Relaxed structures: GaAlO3

In GaAlO3, one Ga atom in 8 was replaced by Si, Sn or Pb. All runs used one cell of 40 atoms, in which the atoms and the lattice relaxed.

Si substituting for Ga in GaAlO3 (R-3), 1 in 8, relaxed in PBE (VASP):
{"group": "R3", "cell": {"a": 9.88, "c": 13.409}, "sites": [["Al", "3a", 0, 0, 0.1481], ["Al", "3a", 0, 0, 0.8478], ["Al", "9b", 0.0017, 0.4986, 0.8503], ["Al", "9b", 0.0035, 0.5004, 0.151], ["Ga", "3a", 0, 0, 0.6392], ["Ga", "9b", 0.002, 0.4999, 0.3606], ["Ga", "9b", 0.0029, 0.5037, 0.6389], ["O", "9b", 0.0061, 0.1474, 0.2532], ["O", "9b", 0.0097, 0.1846, 0.581], ["O", "9b", 0.0098, 0.6867, 0.5768], ["O", "9b", 0.0175, 0.3365, 0.09], ["O", "9b", 0.0192, 0.838, 0.0878], ["O", "9b", 0.1583, 0.1491, 0.7531], ["O", "9b", 0.1631, 0.1567, 0.4142], ["O", "9b", 0.1736, 0.4886, 0.5806], ["Si", "3a", 0, 0, 0.3525]]}

Sn substituting for Ga in GaAlO3 (R-3), 1 in 8, relaxed in PBE (VASP):
{"group": "R3", "cell": {"a": 9.964, "c": 13.542}, "sites": [["Al", "3a", 0, 0, 0.1483], ["Al", "3a", 0, 0, 0.8471], ["Al", "9b", 0.0016, 0.5022, 0.8492], ["Al", "9b", 0.1688, 0.3381, 0.4866], ["Ga", "3a", 0, 0, 0.6394], ["Ga", "9b", 0.001, 0.5016, 0.3613], ["Ga", "9b", 0.0068, 0.5025, 0.6399], ["O", "9b", 0.002, 0.1573, 0.2427], ["O", "9b", 0.0037, 0.6543, 0.2491], ["O", "9b", 0.0112, 0.1833, 0.5785], ["O", "9b", 0.0157, 0.841, 0.0857], ["O", "9b", 0.0182, 0.3408, 0.0848], ["O", "9b", 0.1435, 0.678, 0.0897], ["O", "9b", 0.1528, 0.1484, 0.7534], ["O", "9b", 0.1745, 0.4894, 0.5789], ["Sn", "3a", 0, 0, 0.3657]]}

Pb substituting for Ga in GaAlO3 (R-3), 1 in 8, spin-polarized, relaxed in PBE (VASP):
{"group": "R3", "cell": {"a": 9.993, "c": 13.556}, "sites": [["Al", "3a", 0, 0, 0.1509], ["Al", "3a", 0, 0, 0.8472], ["Al", "9b", 0.0036, 0.504, 0.8496], ["Al", "9b", 0.1699, 0.3403, 0.4867], ["Ga", "3a", 0, 0, 0.6397], ["Ga", "9b", 0.0066, 0.5014, 0.6399], ["Ga", "9b", 0.1647, 0.8306, 0.695], ["O", "9b", 0.0007, 0.159, 0.2409], ["O", "9b", 0.0021, 0.6528, 0.2503], ["O", "9b", 0.0107, 0.1814, 0.5759], ["O", "9b", 0.0149, 0.8429, 0.0859], ["O", "9b", 0.0178, 0.3414, 0.0832], ["O", "9b", 0.1321, 0.6788, 0.09], ["O", "9b", 0.1511, 0.1483, 0.753], ["O", "9b", 0.1745, 0.4894, 0.5785], ["Pb", "3a", 0, 0, 0.3751]]}
